Relaxed structures: CaCrF5

In CaCrF5, one Cr atom in 4 (site 1 of 2) was replaced by Mn, Fe or Ni. All runs used one cell of 28 atoms, in which the atoms and the lattice relaxed.

CaCrF5 (C2/m), spin-polarized, relaxed in r2SCAN (VASP):
{"group": "C2/m", "cell": {"a": 7.551, "b": 8.158, "c": 7.554, "beta": 119.09}, "sites": [["Ca", "2a", 0, 0, 0], ["Ca", "2d", 0, 0.5, 0.5], ["Cr", "2b", 0, 0.5, 0], ["Cr", "2c", 0, 0, 0.5], ["F", "4g", 0, 0.2691, 0], ["F", "4h", 0, 0.2309, 0.5], ["F", "4i", 0.1474, 0, 0.3524], ["F", "4i", 0.1475, 0.5, 0.8525], ["F", "4i", 0.2499, 0.5, 0.2501]]}

CaCrF5 (C2/m), spin-polarized, relaxed in PBEsol (GPAW):
{"group": "C2/m", "cell": {"a": 7.536, "b": 8.114, "c": 7.539, "beta": 119.28}, "sites": [["Ca", "2a", 0, 0, 0], ["Ca", "2d", 0, 0.5, 0.5], ["Cr", "2b", 0, 0.5, 0], ["Cr", "2c", 0, 0, 0.5], ["F", "4g", 0, 0.2685, 0], ["F", "4h", 0, 0.2315, 0.5], ["F", "4i", 0.1474, 0, 0.3525], ["F", "4i", 0.1475, 0.5, 0.8526], ["F", "4i", 0.2499, 0.5, 0.2501]]}

Mn substituting for Cr (site 1 of 2) in CaCrF5 (C2/m), 1 in 4, spin-polarized, relaxed in r2SCAN (VASP):
{"group": "C2/m", "cell": {"a": 13.33, "b": 8.143, "c": 7.527, "beta": 92.0}, "sites": [["Ca", "2a", 0, 0, 0], ["Ca", "2d", 0, 0.5, 0.5], ["Ca", "4i", 0.2499, 0.5, 0.245], ["Cr", "2c", 0, 0, 0.5], ["Cr", "4i", 0.2475, 0, 0.2536], ["F", "4g", 0, 0.2749, 0], ["F", "4h", 0, 0.2313, 0.5], ["F", "4i", 0.0718, 0.5, 0.2215], ["F", "4i", 0.0732, 0, 0.7244], ["F", "4i", 0.1245, 0, 0.3813], ["F", "4i", 0.1345, 0.5, 0.8773], ["F", "4i", 0.1717, 0, 0.0311], ["F", "4i", 0.1762, 0.5, 0.5252], ["F", "8j", 0.2464, 0.2318, 0.2527], ["Mn", "2b", 0, 0.5, 0]]}

Mn substituting for Cr (site 1 of 2) in CaCrF5 (C2/m), 1 in 4, spin-polarized, relaxed in PBEsol (GPAW):
{"group": "C2/m", "cell": {"a": 13.314, "b": 8.103, "c": 7.51, "beta": 91.91}, "sites": [["Ca", "2a", 0, 0, 0], ["Ca", "2d", 0, 0.5, 0.5], ["Ca", "4i", 0.2498, 0, 0.7549], ["Cr", "2c", 0, 0, 0.5], ["Cr", "4i", 0.2469, 0, 0.2539], ["F", "4g", 0, 0.2736, 0], ["F", "4h", 0, 0.2319, 0.5], ["F", "4i", 0.0719, 0.5, 0.2221], ["F", "4i", 0.073, 0, 0.7247], ["F", "4i", 0.1245, 0, 0.3825], ["F", "4i", 0.1362, 0.5, 0.8777], ["F", "4i", 0.1711, 0, 0.0312], ["F", "4i", 0.1762, 0.5, 0.5254], ["F", "8j", 0.246, 0.2324, 0.2528], ["Mn", "2b", 0, 0.5, 0]]}

Fe substituting for Cr (site 1 of 2) in CaCrF5 (C2/m), 1 in 4, spin-polarized, relaxed in r2SCAN (VASP):
{"group": "C2/m", "cell": {"a": 13.232, "b": 8.164, "c": 7.565, "beta": 90.94}, "sites": [["Ca", "2a", 0, 0, 0], ["Ca", "2d", 0, 0.5, 0.5], ["Ca", "4i", 0.2498, 0, 0.7489], ["Cr", "2c", 0, 0, 0.5], ["Cr", "4i", 0.2492, 0, 0.2497], ["F", "4g", 0, 0.2688, 0], ["F", "4h", 0, 0.2308, 0.5], ["F", "4i", 0.0734, 0, 0.7212], ["F", "4i", 0.0747, 0.5, 0.2243], ["F", "4i", 0.1247, 0, 0.3754], ["F", "4i", 0.1268, 0.5, 0.8746], ["F", "4i", 0.1757, 0, 0.0285], ["F", "4i", 0.1766, 0.5, 0.5302], ["F", "8j", 0.2491, 0.2308, 0.2497], ["Fe", "2b", 0, 0.5, 0]]}

Fe substituting for Cr (site 1 of 2) in CaCrF5 (C2/m), 1 in 4, spin-polarized, relaxed in PBEsol (GPAW):
{"group": "C2/m", "cell": {"a": 13.196, "b": 8.132, "c": 7.563, "beta": 90.64}, "sites": [["Ca", "2a", 0, 0, 0], ["Ca", "2d", 0, 0.5, 0.5], ["Ca", "4i", 0.2497, 0.5, 0.251], ["Cr", "2c", 0, 0, 0.5], ["Cr", "4i", 0.2488, 0, 0.2488], ["F", "4g", 0, 0.2659, 0], ["F", "4h", 0, 0.2311, 0.5], ["F", "4i", 0.0745, 0, 0.7197], ["F", "4i", 0.0757, 0.5, 0.2277], ["F", "4i", 0.1235, 0, 0.3717], ["F", "4i", 0.1285, 0.5, 0.8731], ["F", "4i", 0.176, 0, 0.028], ["F", "4i", 0.1782, 0.5, 0.5315], ["F", "8j", 0.2483, 0.2308, 0.2493], ["Fe", "2b", 0, 0.5, 0]]}

Ni substituting for Cr (site 1 of 2) in CaCrF5 (C2/m), 1 in 4, spin-polarized, relaxed in r2SCAN (VASP):
{"group": "C2/m", "cell": {"a": 13.184, "b": 8.146, "c": 7.539, "beta": 90.82}, "sites": [["Ca", "2a", 0, 0, 0], ["Ca", "2d", 0, 0.5, 0.5], ["Ca", "4i", 0.2427, 0.5, 0.2425], ["Cr", "2c", 0, 0, 0.5], ["Cr", "4i", 0.2487, 0, 0.2458], ["F", "4g", 0, 0.2676, 0], ["F", "4h", 0, 0.2288, 0.5], ["F", "4i", 0.0712, 0.5, 0.2298], ["F", "4i", 0.0786, 0, 0.7143], ["F", "4i", 0.1207, 0, 0.3617], ["F", "4i", 0.1334, 0.5, 0.8883], ["F", "4i", 0.1751, 0, 0.0262], ["F", "4i", 0.1787, 0.5, 0.5337], ["F", "8j", 0.2473, 0.2287, 0.2494], ["Ni", "2b", 0, 0.5, 0]]}

Ni substituting for Cr (site 1 of 2) in CaCrF5 (C2/m), 1 in 4, spin-polarized, relaxed in PBEsol (GPAW):
{"group": "C2/m", "cell": {"a": 13.172, "b": 8.106, "c": 7.515, "beta": 90.6}, "sites": [["Ca", "2a", 0, 0, 0], ["Ca", "2d", 0, 0.5, 0.5], ["Ca", "4i", 0.241, 0.5, 0.2395], ["Cr", "2c", 0, 0, 0.5], ["Cr", "4i", 0.2484, 0, 0.2444], ["F", "4g", 0, 0.2652, 0], ["F", "4h", 0, 0.2285, 0.5], ["F", "4i", 0.0707, 0.5, 0.2331], ["F", "4i", 0.0789, 0, 0.7128], ["F", "4i", 0.1213, 0, 0.364], ["F", "4i", 0.139, 0.5, 0.9013], ["F", "4i", 0.1733, 0, 0.0266], ["F", "4i", 0.1779, 0.5, 0.5364], ["F", "8j", 0.2473, 0.2289, 0.2489], ["Ni", "2b", 0, 0.5, 0]]}
